Tetragonal V5Ru4Co from first principles

The starting structure is a calculated one from the Alexandria database (agm003639679).

How was it computed?
Structure relaxed by r2SCAN in the program VASP. Also run on that structure: LAK (VASP). Relaxed separately: PBEsol (VASP) and the machine-learned potential PET-OMat-S.

Computing times, on virtual CPUs of a shared Intel Xeon server
Method | k-points | One run
r2SCAN (VASP) | 11×11×2 | not given
PBEsol (VASP) | 11×11×2 | not given
LAK (VASP) | 11×11×2 | not given
PET-OMat-S | n/a | under 1 s on 1 CPU
PBEsol+DMFT (w2dynamics) | 12×12×2 | 21 min on 16 CPUs
One run is the wall time to compute the 10-atom cell from scratch, at fixed geometry with those k-points, plus any analysis of its bands, orbitals and charges, which differs between methods. DMFT's k-points and times are for primitive cells, which can have fewer atoms, and one run covers its bands and all the iterations of its loop.

r2SCAN tends to overstate a metal's moments. Optical values are for the mean permittivity over polarisations, from direct transitions, broadened by 0.1 eV or more, and lack excitons, local fields and phonons. They have a k-mesh of their own (16×16×4), which can leave them a few per cent off. Free electrons have Gaussian fillings of 0.2 eV here, and an assumed damping of 0.1 eV. In tests on known metals, the reflectance of orange or red light was typically 5 points off, but up to 30 in coloured ones such as copper and gold. In tests on known crystals, the index and extinction at 193 nm were typically 0.1 off, and at times 0.6. The spins were started parallel, and another order may lie lower.

Where are the atoms?
The crystal is tetragonal (P4/mmm). Its primitive cell in extended XYZ format, in Å:
10
Lattice="2.9936 0 0 0 2.9936 0 0 0 14.7674" pbc="T T T"
V 0 0 0
V 0 0 2.998
V 0 0 11.769
V 0 0 6.014
V 0 0 8.753
Co 1.497 1.497 7.384
Ru 1.497 1.497 1.529
Ru 1.497 1.497 13.238
Ru 1.497 1.497 4.536
Ru 1.497 1.497 10.231

What is known of its stability?
At 0 K, PET-OMat-S finds no imaginary vibration in a supercell of 40 atoms.

What does the calculation predict?
Property | r2SCAN | PBEsol | PET-OMat-S | LAK
Formation energy (eV/atom) | −0.293 | −0.201 | −0.199 | n/a
Spin moment per atom (μB) | 0.54 | 0.15 | n/a | 0.55
Volume per atom (Å³) | 13.23 | 12.80 | 13.31 | n/a
Reflectance at 589 nm (%) | 57.8 | 65.3 | n/a | n/a
Refractive index at 589 nm | 4.56 | 4.85 | n/a | n/a
Extinction coefficient at 193 nm | 2.77 | 2.70 | n/a | n/a

It has no band gap in r2SCAN, and the states at the Fermi level are mainly V d and Ru d. All-electron PBEsol in the program FLEUR has no result, as it didn't converge within the allowed steps. Dynamical mean-field theory (PBEsol+DMFT in w2dynamics; U = 7.3 eV and J = 0.88 eV on Co d; U = 4.7 eV and J = 0.62 eV on Ru d; U = 4.9 eV and J = 0.64 eV on V d) describes the paramagnet at 600 K. Such results depend on U and J. The paramagnet is a metal whose quasiparticles are damped, so its mass enhancement is rough. It has a mass enhancement of 1.7 and unscreened d moments of up to 0.9 μB.